Relaxed structures: HfTiVN3

Biaxial strain was applied to HfTiVN3 in the (001) plane. Positive strain is tensile. The atoms and the rest of the lattice relaxed, so that the only stress is the imposed one.

HfTiVN3 (I4mm), -2.4% biaxial strain in the (001) plane, relaxed in PBEsol (VASP):
{"group": "I4mm", "cell": {"a": 2.959, "c": 13.068}, "sites": [["Hf", "2a", 0, 0, 0.6709], ["N", "2a", 0, 0, 0.1651], ["N", "2a", 0, 0, 0.4999], ["N", "2a", 0, 0, 0.834], ["Ti", "2a", 0, 0, 0.9872], ["V", "2a", 0, 0, 0.3429]]}

HfTiVN3 (I4mm), -1.2% biaxial strain in the (001) plane, relaxed in PBEsol (VASP):
{"group": "I4mm", "cell": {"a": 2.995, "c": 12.992}, "sites": [["Hf", "2a", 0, 0, 0.6701], ["N", "2a", 0, 0, 0.1659], ["N", "2a", 0, 0, 0.4994], ["N", "2a", 0, 0, 0.8342], ["Ti", "2a", 0, 0, 0.9879], ["V", "2a", 0, 0, 0.3424]]}

HfTiVN3 (I4mm), +1.2% biaxial strain in the (001) plane, relaxed in PBEsol (VASP):
{"group": "I4mm", "cell": {"a": 3.068, "c": 12.849}, "sites": [["Hf", "2a", 0, 0, 0.6692], ["N", "2a", 0, 0, 0.1666], ["N", "2a", 0, 0, 0.4984], ["N", "2a", 0, 0, 0.8349], ["Ti", "2a", 0, 0, 0.9896], ["V", "2a", 0, 0, 0.3413]]}

HfTiVN3 (I4mm), +2.4% biaxial strain in the (001) plane, relaxed in PBEsol (VASP):
{"group": "I4mm", "cell": {"a": 3.105, "c": 12.782}, "sites": [["Hf", "2a", 0, 0, 0.6689], ["N", "2a", 0, 0, 0.1668], ["N", "2a", 0, 0, 0.4979], ["N", "2a", 0, 0, 0.8353], ["Ti", "2a", 0, 0, 0.9904], ["V", "2a", 0, 0, 0.3407]]}

HfTiVN3 (I4mm), +2.4% biaxial strain in the (001) plane, other dimensions held, relaxed in PBEsol (VASP):
{"group": "I4mm", "cell": {"a": 3.105, "c": 12.92}, "sites": [["Hf", "2a", 0, 0, 0.6692], ["N", "2a", 0, 0, 0.1668], ["N", "2a", 0, 0, 0.4983], ["N", "2a", 0, 0, 0.8348], ["Ti", "2a", 0, 0, 0.9893], ["V", "2a", 0, 0, 0.3416]]}
